Relaxed structures: TiRuNiAl

In TiRuNiAl, every Ru atom was replaced by Mo, W or Pt. Each began in the structure of TiRuNiAl, and the atoms and the lattice relaxed within its symmetry.

TiRuNiAl (F-43m), relaxed in optB88-vdW (VASP):
{"group": "F-43m", "cell": {"a": 5.993}, "sites": [["Al", "4b", 0, 0, 0.5], ["Ni", "4c", 0.25, 0.25, 0.25], ["Ru", "4d", 0.25, 0.25, 0.75], ["Ti", "4a", 0, 0, 0]]}

TiRuNiAl (F-43m), relaxed in optPBE-vdW (VASP):
{"group": "F-43m", "cell": {"a": 6.013}, "sites": [["Al", "4b", 0, 0, 0.5], ["Ni", "4c", 0.25, 0.25, 0.25], ["Ru", "4d", 0.25, 0.25, 0.75], ["Ti", "4a", 0, 0, 0]]}

TiRuNiAl (F-43m), relaxed in SCAN (VASP):
{"group": "F-43m", "cell": {"a": 5.932}, "sites": [["Al", "4b", 0, 0, 0.5], ["Ni", "4c", 0.25, 0.25, 0.25], ["Ru", "4d", 0.25, 0.25, 0.75], ["Ti", "4a", 0, 0, 0]]}

TiMoNiAl (F-43m), relaxed in PBEsol (our DFT code):
{"group": "F-43m", "cell": {"a": 6.036}, "sites": [["Al", "4b", 0, 0, 0.5], ["Mo", "4d", 0.25, 0.25, 0.75], ["Ni", "4c", 0.25, 0.25, 0.25], ["Ti", "4a", 0, 0, 0]]}

TiMoNiAl (F-43m), relaxed in optB88-vdW (VASP):
{"group": "F-43m", "cell": {"a": 6.097}, "sites": [["Al", "4b", 0, 0, 0.5], ["Mo", "4d", 0.25, 0.25, 0.75], ["Ni", "4c", 0.25, 0.25, 0.25], ["Ti", "4a", 0, 0, 0]]}

TiMoNiAl (F-43m), relaxed in SCAN (VASP):
{"group": "F-43m", "cell": {"a": 6.05}, "sites": [["Al", "4b", 0, 0, 0.5], ["Mo", "4d", 0.25, 0.25, 0.75], ["Ni", "4c", 0.25, 0.25, 0.25], ["Ti", "4a", 0, 0, 0]]}

TiMoNiAl (F-43m), relaxed in HSE06 (our DFT code):
{"group": "F-43m", "cell": {"a": 6.058}, "sites": [["Al", "4b", 0, 0, 0.5], ["Mo", "4d", 0.25, 0.25, 0.75], ["Ni", "4c", 0.25, 0.25, 0.25], ["Ti", "4a", 0, 0, 0]]}

TiWNiAl (F-43m), relaxed in PBEsol (our DFT code):
{"group": "F-43m", "cell": {"a": 6.067}, "sites": [["Al", "4b", 0, 0, 0.5], ["Ni", "4c", 0.25, 0.25, 0.25], ["Ti", "4a", 0, 0, 0], ["W", "4d", 0.25, 0.25, 0.75]]}

TiWNiAl (F-43m), relaxed in optB88-vdW (VASP):
{"group": "F-43m", "cell": {"a": 6.126}, "sites": [["Al", "4b", 0, 0, 0.5], ["Ni", "4c", 0.25, 0.25, 0.25], ["Ti", "4a", 0, 0, 0], ["W", "4d", 0.25, 0.25, 0.75]]}

TiWNiAl (F-43m), relaxed in optPBE-vdW (VASP):
{"group": "F-43m", "cell": {"a": 6.15}, "sites": [["Al", "4b", 0, 0, 0.5], ["Ni", "4c", 0.25, 0.25, 0.25], ["Ti", "4a", 0, 0, 0], ["W", "4d", 0.25, 0.25, 0.75]]}

TiWNiAl (F-43m), relaxed in SCAN (VASP):
{"group": "F-43m", "cell": {"a": 6.064}, "sites": [["Al", "4b", 0, 0, 0.5], ["Ni", "4c", 0.25, 0.25, 0.25], ["Ti", "4a", 0, 0, 0], ["W", "4d", 0.25, 0.25, 0.75]]}

TiWNiAl (F-43m), relaxed in HSE06 (our DFT code):
{"group": "F-43m", "cell": {"a": 6.09}, "sites": [["Al", "4b", 0, 0, 0.5], ["Ni", "4c", 0.25, 0.25, 0.25], ["Ti", "4a", 0, 0, 0], ["W", "4d", 0.25, 0.25, 0.75]]}

TiWNiAl (F-43m), relaxed in LDA (SIESTA):
{"group": "F-43m", "cell": {"a": 6.012}, "sites": [["Al", "4b", 0, 0, 0.5], ["Ni", "4c", 0.25, 0.25, 0.25], ["Ti", "4a", 0, 0, 0], ["W", "4d", 0.25, 0.25, 0.75]]}

TiPtNiAl (F-43m), unstable to distortion according to a learned potential, relaxed in optB88-vdW (VASP):
{"group": "F-43m", "cell": {"a": 6.098}, "sites": [["Al", "4b", 0, 0, 0.5], ["Ni", "4c", 0.25, 0.25, 0.25], ["Pt", "4d", 0.25, 0.25, 0.75], ["Ti", "4a", 0, 0, 0]]}

TiPtNiAl (F-43m), unstable to distortion according to a learned potential, relaxed in SCAN (VASP):
{"group": "F-43m", "cell": {"a": 6.014}, "sites": [["Al", "4b", 0, 0, 0.5], ["Ni", "4c", 0.25, 0.25, 0.25], ["Pt", "4d", 0.25, 0.25, 0.75], ["Ti", "4a", 0, 0, 0]]}

TiPtNiAl (F-43m), unstable to distortion according to a learned potential, relaxed in LDA (SIESTA):
{"group": "F-43m", "cell": {"a": 5.987}, "sites": [["Al", "4b", 0, 0, 0.5], ["Ni", "4c", 0.25, 0.25, 0.25], ["Pt", "4d", 0.25, 0.25, 0.75], ["Ti", "4a", 0, 0, 0]]}
